ZrNbCAs (P3m1)

ZrNbCAs was derived from ZrNbCAs (P-3m1) by rearranging the Zr and Nb atoms into a pattern of space group P3m1.

How was it computed?
We optimised the atoms and lattice with plane-wave r2SCAN in VASP, keeping the symmetry. For comparison we relaxed it with PBEsol (Quantum ESPRESSO) and the machine-learned potential PET-MAD-S 1.6.

Computing times, on virtual CPUs of a shared Intel Xeon server
Method | k-points | One run
r2SCAN (VASP) | 10×10×1 | not given
r2SCAN (GPAW) | 10×10×1 | 3.9 min on 8 CPUs
PBEsol (Quantum ESPRESSO) | 10×10×1 | not given
r2SCAN-L (VASP) | 10×10×1 | not given
HSE06 (VASP) | 6×6×1 | not given
PET-MAD-S 1.6 | n/a | under 1 s on 1 CPU
One run is the wall time to compute the 16-atom cell from scratch, at fixed geometry with those k-points, plus any analysis of its bands, orbitals and charges, which differs between methods.

The formation energy's elemental references include diamond-cubic C. The density of states is a broadened average over interpolated bands, and can be 20% or more from the value at the Fermi level itself.

Where are the atoms?
The crystal is trigonal (P3m1). Its primitive cell in POSCAR format:
ZrNbCAs
1.0
3.3949 0 0
-1.6975 2.9401 0
0 0 24.5207
C As Zr Nb
4 4 4 4
Direct
0 0 0.9968
0 0 0.4964
0 0 0.2554
0 0 0.7462
0.3333 0.6667 0.3762
0.3333 0.6667 0.8772
0.6667 0.3333 0.1265
0.6667 0.3333 0.627
0.3333 0.6667 0.048
0.3333 0.6667 0.5471
0.3333 0.6667 0.2042
0.6667 0.3333 0.7972
0.6667 0.3333 0.4498
0.6667 0.3333 0.9497
0.3333 0.6667 0.6997
0.6667 0.3333 0.3024

What is known of its stability?
At 0 K, PET-MAD-S 1.6 finds no imaginary vibration in a supercell of 64 atoms. In r2SCAN another ordering, of space group P-3m1, lies 10 meV/atom lower.

What does the calculation predict?
Property | Method and value
Formation energy (eV/atom) | r2SCAN gives −1.001, PBEsol gives −0.930, PET-MAD-S 1.6 gives −0.991
Volume per atom (Å³) | r2SCAN gives 15.30, PBEsol gives 14.91, PET-MAD-S 1.6 gives 15.30
Bulk modulus (GPa) | PET-MAD-S 1.6 gives 166
Density of states within 0.4 eV of E_F (states/eV per atom) | r2SCAN gives 0.30, PBEsol gives 0.32

It has no band gap in r2SCAN, and the states at the Fermi level are mainly Nb d and Zr d.